Relaxed structures: Nb3Au2

A uniaxial stress strained Nb3Au2 along [001]. Positive strain is tensile. The atoms and the rest of the lattice relaxed, so that the only stress is the imposed one.

Nb3Au2 (I4/mmm), relaxed in OFR2 (VASP):
{"group": "I4/mmm", "cell": {"a": 3.382, "c": 15.169}, "sites": [["Au", "4e", 0, 0, 0.1996], ["Nb", "2a", 0, 0, 0], ["Nb", "4e", 0, 0, 0.3996]]}

Nb3Au2 (I4/mmm), -3% uniaxial strain along [001], relaxed in r2SCAN (VASP):
{"group": "I4/mmm", "cell": {"a": 3.435, "c": 14.826}, "sites": [["Au", "4e", 0, 0, 0.2002], ["Nb", "2a", 0, 0, 0], ["Nb", "4e", 0, 0, 0.3989]]}

Nb3Au2 (I4/mmm), -3% uniaxial strain along [001], relaxed in PBEsol (GPAW):
{"group": "I4/mmm", "cell": {"a": 3.409, "c": 14.738}, "sites": [["Au", "4e", 0, 0, 0.2], ["Nb", "2a", 0, 0, 0], ["Nb", "4e", 0, 0, 0.3993]]}

Nb3Au2 (I4/mmm), -3% uniaxial strain along [001], relaxed in OFR2 (VASP):
{"group": "I4/mmm", "cell": {"a": 3.416, "c": 14.714}, "sites": [["Au", "4e", 0, 0, 0.2005], ["Nb", "2a", 0, 0, 0], ["Nb", "4e", 0, 0, 0.3988]]}

Nb3Au2 (I4/mmm), -1.5% uniaxial strain along [001], relaxed in r2SCAN (VASP):
{"group": "I4/mmm", "cell": {"a": 3.417, "c": 15.056}, "sites": [["Au", "4e", 0, 0, 0.1998], ["Nb", "2a", 0, 0, 0], ["Nb", "4e", 0, 0, 0.3993]]}

Nb3Au2 (I4/mmm), -1.5% uniaxial strain along [001], relaxed in PBEsol (GPAW):
{"group": "I4/mmm", "cell": {"a": 3.391, "c": 14.965}, "sites": [["Au", "4e", 0, 0, 0.1995], ["Nb", "2a", 0, 0, 0], ["Nb", "4e", 0, 0, 0.3997]]}

Nb3Au2 (I4/mmm), -1.5% uniaxial strain along [001], relaxed in OFR2 (VASP):
{"group": "I4/mmm", "cell": {"a": 3.399, "c": 14.941}, "sites": [["Au", "4e", 0, 0, 0.2001], ["Nb", "2a", 0, 0, 0], ["Nb", "4e", 0, 0, 0.3991]]}

Nb3Au2 (I4/mmm), +1.5% uniaxial strain along [001], relaxed in r2SCAN (VASP):
{"group": "I4/mmm", "cell": {"a": 3.383, "c": 15.514}, "sites": [["Au", "4e", 0, 0, 0.1986], ["Nb", "2a", 0, 0, 0], ["Nb", "4e", 0, 0, 0.4005]]}

Nb3Au2 (I4/mmm), +1.5% uniaxial strain along [001], relaxed in PBEsol (GPAW):
{"group": "I4/mmm", "cell": {"a": 3.357, "c": 15.421}, "sites": [["Au", "4e", 0, 0, 0.1985], ["Nb", "2a", 0, 0, 0], ["Nb", "4e", 0, 0, 0.4009]]}

Nb3Au2 (I4/mmm), +1.5% uniaxial strain along [001], relaxed in OFR2 (VASP):
{"group": "I4/mmm", "cell": {"a": 3.365, "c": 15.396}, "sites": [["Au", "4e", 0, 0, 0.199], ["Nb", "2a", 0, 0, 0], ["Nb", "4e", 0, 0, 0.4002]]}

Nb3Au2 (I4/mmm), +3% uniaxial strain along [001], relaxed in r2SCAN (VASP):
{"group": "I4/mmm", "cell": {"a": 3.367, "c": 15.744}, "sites": [["Au", "4e", 0, 0, 0.198], ["Nb", "2a", 0, 0, 0], ["Nb", "4e", 0, 0, 0.4012]]}

Nb3Au2 (I4/mmm), +3% uniaxial strain along [001], relaxed in PBEsol (GPAW):
{"group": "I4/mmm", "cell": {"a": 3.34, "c": 15.649}, "sites": [["Au", "4e", 0, 0, 0.1978], ["Nb", "2a", 0, 0, 0], ["Nb", "4e", 0, 0, 0.4016]]}

Nb3Au2 (I4/mmm), +3% uniaxial strain along [001], relaxed in OFR2 (VASP):
{"group": "I4/mmm", "cell": {"a": 3.348, "c": 15.624}, "sites": [["Au", "4e", 0, 0, 0.1984], ["Nb", "2a", 0, 0, 0], ["Nb", "4e", 0, 0, 0.4008]]}

Nb3Au2 (I4/mmm), +3% uniaxial strain along [001], other dimensions held, relaxed in r2SCAN (VASP):
{"group": "I4/mmm", "cell": {"a": 3.4, "c": 15.744}, "sites": [["Au", "4e", 0, 0, 0.1979], ["Nb", "2a", 0, 0, 0], ["Nb", "4e", 0, 0, 0.401]]}

Nb3Au2 (I4/mmm), +3% uniaxial strain along [001], other dimensions held, relaxed in PBEsol (GPAW):
{"group": "I4/mmm", "cell": {"a": 3.374, "c": 15.649}, "sites": [["Au", "4e", 0, 0, 0.1978], ["Nb", "2a", 0, 0, 0], ["Nb", "4e", 0, 0, 0.4014]]}

Nb3Au2 (I4/mmm), +3% uniaxial strain along [001], other dimensions held, relaxed in OFR2 (VASP):
{"group": "I4/mmm", "cell": {"a": 3.381, "c": 15.624}, "sites": [["Au", "4e", 0, 0, 0.1984], ["Nb", "2a", 0, 0, 0], ["Nb", "4e", 0, 0, 0.4006]]}
